Relaxed structures: PbSi6CGe6

Biaxial strain was applied to PbSi6CGe6 in the (001) plane. Positive strain is tensile. Indices refer to the conventional cell of the ordered crystal (Cm). The atoms and the rest of the lattice relaxed, so that the only stress is the imposed one.

PbSi6CGe6 (Cm), relaxed in PBEsol (GPAW):
{"group": "Cm", "cell": {"a": 16.785, "b": 3.841, "c": 9.526, "beta": 112.1}, "sites": [["C", "2a", 0.4263, 0, 0.5401], ["Ge", "2a", 0.0068, 0, 0.3042], ["Ge", "2a", 0.0754, 0.5, 0.9432], ["Ge", "2a", 0.131, 0, 0.6717], ["Ge", "2a", 0.2253, 0.5, 0.3855], ["Ge", "2a", 0.2988, 0, 0.1162], ["Ge", "2a", 0.3401, 0.5, 0.7802], ["Pb", "2a", 0.4879, 0.5, 0.0153], ["Si", "2a", 0.0454, 0.5, 0.6766], ["Si", "2a", 0.1584, 0, 0.442], ["Si", "2a", 0.2177, 0.5, 0.1291], ["Si", "2a", 0.2783, 0, 0.8489], ["Si", "2a", 0.3756, 0.5, 0.5553], ["Si", "2a", 0.4328, 0, 0.3417]]}

PbSi6CGe6 (Cm), relaxed in BEEF-vdW (VASP):
{"group": "Cm", "cell": {"a": 17.025, "b": 3.889, "c": 9.656, "beta": 112.2}, "sites": [["C", "2a", 0.4276, 0, 0.5403], ["Ge", "2a", 0.0058, 0, 0.3044], ["Ge", "2a", 0.0773, 0.5, 0.943], ["Ge", "2a", 0.1313, 0, 0.67], ["Ge", "2a", 0.2243, 0.5, 0.3855], ["Ge", "2a", 0.2979, 0, 0.1162], ["Ge", "2a", 0.3398, 0.5, 0.7815], ["Pb", "2a", 0.489, 0.5, 0.0151], ["Si", "2a", 0.0465, 0.5, 0.6767], ["Si", "2a", 0.1568, 0, 0.4399], ["Si", "2a", 0.2183, 0.5, 0.1307], ["Si", "2a", 0.278, 0, 0.8482], ["Si", "2a", 0.3745, 0.5, 0.5564], ["Si", "2a", 0.4328, 0, 0.3421]]}

PbSi6CGe6 (Cm), -1% biaxial strain in the (001) plane, relaxed in r2SCAN (VASP):
{"group": "Cm", "cell": {"a": 16.632, "b": 3.805, "c": 9.546, "beta": 111.78}, "sites": [["C", "2a", 0.4269, 0, 0.5396], ["Ge", "2a", 0.006, 0, 0.3018], ["Ge", "2a", 0.0769, 0.5, 0.9427], ["Ge", "2a", 0.1318, 0, 0.6709], ["Ge", "2a", 0.2246, 0.5, 0.3856], ["Ge", "2a", 0.2981, 0, 0.1156], ["Ge", "2a", 0.3412, 0.5, 0.7828], ["Pb", "2a", 0.489, 0.5, 0.0156], ["Si", "2a", 0.0464, 0.5, 0.6777], ["Si", "2a", 0.1567, 0, 0.4405], ["Si", "2a", 0.2175, 0.5, 0.131], ["Si", "2a", 0.2782, 0, 0.8491], ["Si", "2a", 0.3743, 0.5, 0.5567], ["Si", "2a", 0.4322, 0, 0.3404]]}

PbSi6CGe6 (Cm), -1% biaxial strain in the (001) plane, relaxed in PBEsol (GPAW):
{"group": "Cm", "cell": {"a": 16.618, "b": 3.802, "c": 9.55, "beta": 111.75}, "sites": [["C", "2a", 0.4259, 0, 0.5398], ["Ge", "2a", 0.0074, 0, 0.3043], ["Ge", "2a", 0.0752, 0.5, 0.942], ["Ge", "2a", 0.1313, 0, 0.672], ["Ge", "2a", 0.2256, 0.5, 0.3844], ["Ge", "2a", 0.2995, 0, 0.1161], ["Ge", "2a", 0.3404, 0.5, 0.7797], ["Pb", "2a", 0.4872, 0.5, 0.0163], ["Si", "2a", 0.045, 0.5, 0.6766], ["Si", "2a", 0.159, 0, 0.4432], ["Si", "2a", 0.2171, 0.5, 0.1286], ["Si", "2a", 0.2784, 0, 0.8498], ["Si", "2a", 0.3754, 0.5, 0.5551], ["Si", "2a", 0.4326, 0, 0.3421]]}

PbSi6CGe6 (Cm), -1% biaxial strain in the (001) plane, relaxed in BEEF-vdW (VASP):
{"group": "Cm", "cell": {"a": 16.856, "b": 3.849, "c": 9.674, "beta": 111.88}, "sites": [["C", "2a", 0.4272, 0, 0.5402], ["Ge", "2a", 0.0062, 0, 0.3046], ["Ge", "2a", 0.0772, 0.5, 0.9421], ["Ge", "2a", 0.1316, 0, 0.6702], ["Ge", "2a", 0.2246, 0.5, 0.3847], ["Ge", "2a", 0.2985, 0, 0.116], ["Ge", "2a", 0.34, 0.5, 0.7809], ["Pb", "2a", 0.4884, 0.5, 0.016], ["Si", "2a", 0.0462, 0.5, 0.6767], ["Si", "2a", 0.1573, 0, 0.4408], ["Si", "2a", 0.2179, 0.5, 0.1304], ["Si", "2a", 0.278, 0, 0.8488], ["Si", "2a", 0.3744, 0.5, 0.5561], ["Si", "2a", 0.4325, 0, 0.3426]]}

PbSi6CGe6 (Cm), -0.5% biaxial strain in the (001) plane, relaxed in r2SCAN (VASP):
{"group": "Cm", "cell": {"a": 16.716, "b": 3.824, "c": 9.536, "beta": 111.95}, "sites": [["C", "2a", 0.4272, 0, 0.5397], ["Ge", "2a", 0.0057, 0, 0.3017], ["Ge", "2a", 0.077, 0.5, 0.9432], ["Ge", "2a", 0.1317, 0, 0.6709], ["Ge", "2a", 0.2244, 0.5, 0.386], ["Ge", "2a", 0.2979, 0, 0.1157], ["Ge", "2a", 0.3411, 0.5, 0.7831], ["Pb", "2a", 0.4893, 0.5, 0.0151], ["Si", "2a", 0.0466, 0.5, 0.6778], ["Si", "2a", 0.1565, 0, 0.44], ["Si", "2a", 0.2177, 0.5, 0.1311], ["Si", "2a", 0.2783, 0, 0.8488], ["Si", "2a", 0.3743, 0.5, 0.5567], ["Si", "2a", 0.4324, 0, 0.3402]]}

PbSi6CGe6 (Cm), -0.5% biaxial strain in the (001) plane, relaxed in PBEsol (GPAW):
{"group": "Cm", "cell": {"a": 16.702, "b": 3.822, "c": 9.537, "beta": 111.93}, "sites": [["C", "2a", 0.4261, 0, 0.54], ["Ge", "2a", 0.0071, 0, 0.3043], ["Ge", "2a", 0.0753, 0.5, 0.9426], ["Ge", "2a", 0.1311, 0, 0.6718], ["Ge", "2a", 0.2255, 0.5, 0.385], ["Ge", "2a", 0.2992, 0, 0.1161], ["Ge", "2a", 0.3403, 0.5, 0.7799], ["Pb", "2a", 0.4876, 0.5, 0.0158], ["Si", "2a", 0.0452, 0.5, 0.6766], ["Si", "2a", 0.1587, 0, 0.4426], ["Si", "2a", 0.2174, 0.5, 0.1288], ["Si", "2a", 0.2783, 0, 0.8493], ["Si", "2a", 0.3755, 0.5, 0.5552], ["Si", "2a", 0.4327, 0, 0.3419]]}

PbSi6CGe6 (Cm), -0.5% biaxial strain in the (001) plane, relaxed in BEEF-vdW (VASP):
{"group": "Cm", "cell": {"a": 16.941, "b": 3.869, "c": 9.665, "beta": 112.05}, "sites": [["C", "2a", 0.4274, 0, 0.5403], ["Ge", "2a", 0.006, 0, 0.3045], ["Ge", "2a", 0.0773, 0.5, 0.9426], ["Ge", "2a", 0.1315, 0, 0.6701], ["Ge", "2a", 0.2244, 0.5, 0.385], ["Ge", "2a", 0.2982, 0, 0.1161], ["Ge", "2a", 0.3399, 0.5, 0.7812], ["Pb", "2a", 0.4887, 0.5, 0.0156], ["Si", "2a", 0.0464, 0.5, 0.6767], ["Si", "2a", 0.157, 0, 0.4403], ["Si", "2a", 0.2182, 0.5, 0.1306], ["Si", "2a", 0.278, 0, 0.8485], ["Si", "2a", 0.3745, 0.5, 0.5562], ["Si", "2a", 0.4326, 0, 0.3424]]}

PbSi6CGe6 (Cm), +0.5% biaxial strain in the (001) plane, relaxed in r2SCAN (VASP):
{"group": "Cm", "cell": {"a": 16.884, "b": 3.863, "c": 9.52, "beta": 112.27}, "sites": [["C", "2a", 0.4276, 0, 0.5399], ["Ge", "2a", 0.0053, 0, 0.3015], ["Ge", "2a", 0.0771, 0.5, 0.9443], ["Ge", "2a", 0.1315, 0, 0.6708], ["Ge", "2a", 0.224, 0.5, 0.3866], ["Ge", "2a", 0.2974, 0, 0.1159], ["Ge", "2a", 0.3408, 0.5, 0.7836], ["Pb", "2a", 0.4899, 0.5, 0.0143], ["Si", "2a", 0.047, 0.5, 0.6779], ["Si", "2a", 0.156, 0, 0.4391], ["Si", "2a", 0.2181, 0.5, 0.1313], ["Si", "2a", 0.2783, 0, 0.8482], ["Si", "2a", 0.3743, 0.5, 0.5569], ["Si", "2a", 0.4325, 0, 0.3397]]}

PbSi6CGe6 (Cm), +0.5% biaxial strain in the (001) plane, relaxed in PBEsol (GPAW):
{"group": "Cm", "cell": {"a": 16.87, "b": 3.86, "c": 9.515, "beta": 112.26}, "sites": [["C", "2a", 0.4266, 0, 0.5402], ["Ge", "2a", 0.0066, 0, 0.3041], ["Ge", "2a", 0.0755, 0.5, 0.9438], ["Ge", "2a", 0.1308, 0, 0.6716], ["Ge", "2a", 0.2252, 0.5, 0.386], ["Ge", "2a", 0.2985, 0, 0.1162], ["Ge", "2a", 0.34, 0.5, 0.7804], ["Pb", "2a", 0.4882, 0.5, 0.0149], ["Si", "2a", 0.0456, 0.5, 0.6767], ["Si", "2a", 0.1582, 0, 0.4414], ["Si", "2a", 0.2179, 0.5, 0.1293], ["Si", "2a", 0.2783, 0, 0.8484], ["Si", "2a", 0.3757, 0.5, 0.5555], ["Si", "2a", 0.4329, 0, 0.3415]]}

PbSi6CGe6 (Cm), +0.5% biaxial strain in the (001) plane, relaxed in BEEF-vdW (VASP):
{"group": "Cm", "cell": {"a": 17.111, "b": 3.908, "c": 9.649, "beta": 112.35}, "sites": [["C", "2a", 0.4279, 0, 0.5404], ["Ge", "2a", 0.0056, 0, 0.3043], ["Ge", "2a", 0.0774, 0.5, 0.9435], ["Ge", "2a", 0.1312, 0, 0.6699], ["Ge", "2a", 0.2241, 0.5, 0.3858], ["Ge", "2a", 0.2977, 0, 0.1163], ["Ge", "2a", 0.3397, 0.5, 0.7819], ["Pb", "2a", 0.4893, 0.5, 0.0146], ["Si", "2a", 0.0467, 0.5, 0.6768], ["Si", "2a", 0.1565, 0, 0.4394], ["Si", "2a", 0.2185, 0.5, 0.1309], ["Si", "2a", 0.278, 0, 0.8479], ["Si", "2a", 0.3745, 0.5, 0.5565], ["Si", "2a", 0.4328, 0, 0.3419]]}

PbSi6CGe6 (Cm), +1% biaxial strain in the (001) plane, relaxed in r2SCAN (VASP):
{"group": "Cm", "cell": {"a": 16.968, "b": 3.882, "c": 9.512, "beta": 112.42}, "sites": [["C", "2a", 0.4279, 0, 0.54], ["Ge", "2a", 0.005, 0, 0.3014], ["Ge", "2a", 0.0772, 0.5, 0.9447], ["Ge", "2a", 0.1315, 0, 0.6707], ["Ge", "2a", 0.2238, 0.5, 0.3868], ["Ge", "2a", 0.2971, 0, 0.116], ["Ge", "2a", 0.3408, 0.5, 0.784], ["Pb", "2a", 0.4902, 0.5, 0.0138], ["Si", "2a", 0.0472, 0.5, 0.678], ["Si", "2a", 0.1558, 0, 0.4386], ["Si", "2a", 0.2183, 0.5, 0.1314], ["Si", "2a", 0.2783, 0, 0.848], ["Si", "2a", 0.3743, 0.5, 0.557], ["Si", "2a", 0.4326, 0, 0.3395]]}

PbSi6CGe6 (Cm), +1% biaxial strain in the (001) plane, relaxed in PBEsol (GPAW):
{"group": "Cm", "cell": {"a": 16.953, "b": 3.879, "c": 9.505, "beta": 112.41}, "sites": [["C", "2a", 0.4268, 0, 0.5403], ["Ge", "2a", 0.0063, 0, 0.3041], ["Ge", "2a", 0.0756, 0.5, 0.9444], ["Ge", "2a", 0.1307, 0, 0.6714], ["Ge", "2a", 0.2251, 0.5, 0.3865], ["Ge", "2a", 0.2983, 0, 0.1163], ["Ge", "2a", 0.3399, 0.5, 0.7807], ["Pb", "2a", 0.4885, 0.5, 0.0144], ["Si", "2a", 0.0458, 0.5, 0.6767], ["Si", "2a", 0.1579, 0, 0.4409], ["Si", "2a", 0.2181, 0.5, 0.1295], ["Si", "2a", 0.2783, 0, 0.848], ["Si", "2a", 0.3757, 0.5, 0.5556], ["Si", "2a", 0.433, 0, 0.3412]]}

PbSi6CGe6 (Cm), +1% biaxial strain in the (001) plane, relaxed in BEEF-vdW (VASP):
{"group": "Cm", "cell": {"a": 17.196, "b": 3.927, "c": 9.643, "beta": 112.5}, "sites": [["C", "2a", 0.4282, 0, 0.5404], ["Ge", "2a", 0.0053, 0, 0.3041], ["Ge", "2a", 0.0775, 0.5, 0.944], ["Ge", "2a", 0.1312, 0, 0.6698], ["Ge", "2a", 0.2239, 0.5, 0.3862], ["Ge", "2a", 0.2974, 0, 0.1163], ["Ge", "2a", 0.3397, 0.5, 0.7822], ["Pb", "2a", 0.4896, 0.5, 0.0142], ["Si", "2a", 0.0469, 0.5, 0.6768], ["Si", "2a", 0.1563, 0, 0.4389], ["Si", "2a", 0.2187, 0.5, 0.131], ["Si", "2a", 0.278, 0, 0.8476], ["Si", "2a", 0.3745, 0.5, 0.5567], ["Si", "2a", 0.4328, 0, 0.3416]]}

PbSi6CGe6 (Cm), +1% biaxial strain in the (001) plane, other dimensions held, relaxed in r2SCAN (VASP):
{"group": "Cm", "cell": {"a": 16.968, "b": 3.882, "c": 9.541, "beta": 112.31}, "sites": [["C", "2a", 0.428, 0, 0.5399], ["Ge", "2a", 0.005, 0, 0.3012], ["Ge", "2a", 0.0772, 0.5, 0.9445], ["Ge", "2a", 0.1315, 0, 0.6706], ["Ge", "2a", 0.2238, 0.5, 0.3868], ["Ge", "2a", 0.2971, 0, 0.1159], ["Ge", "2a", 0.341, 0.5, 0.7842], ["Pb", "2a", 0.4902, 0.5, 0.0139], ["Si", "2a", 0.0472, 0.5, 0.678], ["Si", "2a", 0.1557, 0, 0.4386], ["Si", "2a", 0.2182, 0.5, 0.1316], ["Si", "2a", 0.2783, 0, 0.8481], ["Si", "2a", 0.3742, 0.5, 0.557], ["Si", "2a", 0.4326, 0, 0.3396]]}

PbSi6CGe6 (Cm), +1% biaxial strain in the (001) plane, other dimensions held, relaxed in PBEsol (GPAW):
{"group": "Cm", "cell": {"a": 16.953, "b": 3.879, "c": 9.54, "beta": 112.3}, "sites": [["C", "2a", 0.4269, 0, 0.5402], ["Ge", "2a", 0.0063, 0, 0.3037], ["Ge", "2a", 0.0757, 0.5, 0.944], ["Ge", "2a", 0.1308, 0, 0.6712], ["Ge", "2a", 0.2251, 0.5, 0.3864], ["Ge", "2a", 0.2982, 0, 0.1163], ["Ge", "2a", 0.3402, 0.5, 0.7811], ["Pb", "2a", 0.4886, 0.5, 0.0145], ["Si", "2a", 0.0458, 0.5, 0.6767], ["Si", "2a", 0.1577, 0, 0.4408], ["Si", "2a", 0.218, 0.5, 0.1297], ["Si", "2a", 0.2782, 0, 0.8482], ["Si", "2a", 0.3756, 0.5, 0.5557], ["Si", "2a", 0.4329, 0, 0.3413]]}

PbSi6CGe6 (Cm), +1% biaxial strain in the (001) plane, other dimensions held, relaxed in BEEF-vdW (VASP):
{"group": "Cm", "cell": {"a": 17.196, "b": 3.927, "c": 9.671, "beta": 112.4}, "sites": [["C", "2a", 0.4283, 0, 0.5404], ["Ge", "2a", 0.0053, 0, 0.3039], ["Ge", "2a", 0.0776, 0.5, 0.9438], ["Ge", "2a", 0.1312, 0, 0.6697], ["Ge", "2a", 0.224, 0.5, 0.3861], ["Ge", "2a", 0.2974, 0, 0.1163], ["Ge", "2a", 0.3398, 0.5, 0.7825], ["Pb", "2a", 0.4896, 0.5, 0.0143], ["Si", "2a", 0.0469, 0.5, 0.6768], ["Si", "2a", 0.1562, 0, 0.4389], ["Si", "2a", 0.2186, 0.5, 0.1312], ["Si", "2a", 0.2779, 0, 0.8477], ["Si", "2a", 0.3745, 0.5, 0.5567], ["Si", "2a", 0.4328, 0, 0.3417]]}
